Ba2Ag2BiSb (P-3m1)

Ba2Ag2BiSb was modelled from BaAgBi (P63/mmc) by making a 2 + 2 superlattice of Bi and Sb (0001) planes.

We optimised the atoms and lattice with plane-wave PBEsol in VASP, keeping the symmetry. For comparison we relaxed it with the machine-learned potential PET-MAD-S 1.6.

Computing times, on virtual CPUs of a shared Intel Xeon server
Method | k-points | One run
PBEsol (VASP) | 6×6×2 | 3.9 min on 2 CPUs
PBE0 (VASP) | 3×3×1 | 5.4 min on 4 CPUs
PET-MAD-S 1.6 | n/a | under 1 s on 1 CPU
One run is the wall time to compute the 12-atom cell from scratch, at fixed geometry with those k-points, plus any analysis of its bands, orbitals and charges, which differs between methods.

A review of the runs doubts the band gap from PBE0 (VASP), as the k-mesh, or the interpolation on it, may be too coarse.

The crystal is trigonal (P-3m1). Its primitive cell in fractional coordinates:
a, b, c = 4.861, 4.861, 18.253 Å; α, β, γ = 90°, 90°, 120°
Ag 0.3333 0.6667 0.3737
Ag 0.3333 0.6667 0.8762
Ag 0.6667 0.3333 0.1263
Ag 0.6667 0.3333 0.6238
Ba 0 0 0.0031
Ba 0 0 0.4969
Ba 0 0 0.25
Ba 0 0 0.75
Sb 0.3333 0.6667 0.1265
Sb 0.6667 0.3333 0.3735
Bi 0.3333 0.6667 0.6236
Bi 0.6667 0.3333 0.8764

Method | Formation energy (eV/atom) | Volume per atom (Å³) | Bulk modulus (GPa)
PBEsol | −0.730 | 31.13 | n/a
PET-MAD-S 1.6 | −0.876 | 32.52 | 38

It has no band gap in PBEsol.

At 0 K, PET-MAD-S 1.6 finds no imaginary vibration in a supercell of 48 atoms.